Relaxed structures: CSi3

Films of CSi3 with (11-20) faces were cut to different thicknesses. Each has the bulk's composition, and bare surfaces. The in-plane lattice was held at the bulk's, and all atoms relaxed.

The (11-20) surface of CSi3 (P3m1), 5.0 Å film, relaxed in PBEsol (GPAW):
12
Lattice="5.9255 0 0 0 5.8197 0 0 0 16.3605" pbc="T T F"
Si 5.49 5.131 6.008
Si 0.67 3.157 6.629
C 2.459 2.98 6.708
Si 3.377 4.549 6.937
Si 5.422 1.772 8.18
Si 3.003 1.893 8.18
Si 0.627 5.446 8.18
C 2.508 5.813 8.18
Si 3.377 4.549 9.423
C 2.459 2.98 9.652
Si 0.67 3.157 9.731
Si 5.49 5.131 10.352

The (11-20) surface of CSi3 (P3m1), 6.7 Å film, relaxed in PBEsol (GPAW):
16
Lattice="5.9255 0 0 0 5.8197 0 0 0 18.0407" pbc="T T F"
Si 5.499 5.042 5.772
Si 0.625 3.218 6.725
C 2.441 3.085 6.922
Si 3.45 4.599 6.969
Si 0.62 5.578 7.903
C 2.534 5.811 8.122
Si 5.481 1.817 8.222
Si 3.05 1.889 8.226
Si 5.481 4.727 9.818
Si 3.05 4.799 9.815
C 2.534 2.901 9.919
Si 0.62 2.668 10.138
C 2.441 0.175 11.119
Si 3.45 1.689 11.072
Si 0.625 0.308 11.316
Si 5.499 2.132 12.269

The (11-20) surface of CSi3 (P3m1), 8.4 Å film, relaxed in PBEsol (GPAW):
20
Lattice="5.9255 0 0 0 5.8197 0 0 0 19.7209" pbc="T T F"
Si 5.491 5.148 5.841
Si 0.659 3.267 6.628
C 2.457 3.1 6.89
Si 3.471 4.603 7.04
Si 5.458 1.819 7.997
Si 0.642 5.589 7.973
C 2.551 0.004 8.23
Si 3.064 1.913 8.219
Si 0.592 2.706 9.86
C 2.529 2.822 9.86
Si 3.062 4.783 9.86
Si 5.486 4.76 9.86
C 2.551 0.004 11.491
Si 3.064 1.913 11.502
Si 5.458 1.819 11.724
Si 0.642 5.589 11.748
Si 3.471 4.603 12.681
C 2.457 3.1 12.831
Si 0.659 3.267 13.093
Si 5.491 5.148 13.88

The (11-20) surface of CSi3 (P3m1), 10.1 Å film, relaxed in PBEsol (GPAW):
24
Lattice="5.9255 0 0 0 5.8197 0 0 0 21.4012" pbc="T T F"
Si 5.504 5.112 5.722
Si 0.672 3.288 6.66
C 2.467 3.119 6.964
Si 3.52 4.616 7.063
Si 0.671 5.628 7.837
Si 5.469 1.845 8.06
C 2.556 0.021 8.23
Si 3.07 1.921 8.279
Si 5.454 4.78 9.651
Si 0.586 2.751 9.903
C 2.524 2.854 9.937
Si 3.06 4.802 9.862
Si 3.06 1.892 11.539
Si 0.586 5.661 11.498
C 2.524 5.764 11.464
Si 5.454 1.87 11.751
Si 3.07 4.831 13.123
C 2.556 2.931 13.171
Si 5.469 4.755 13.341
Si 0.671 2.718 13.564
Si 3.52 1.706 14.338
C 2.467 0.209 14.437
Si 0.672 0.379 14.741
Si 5.504 2.202 15.679
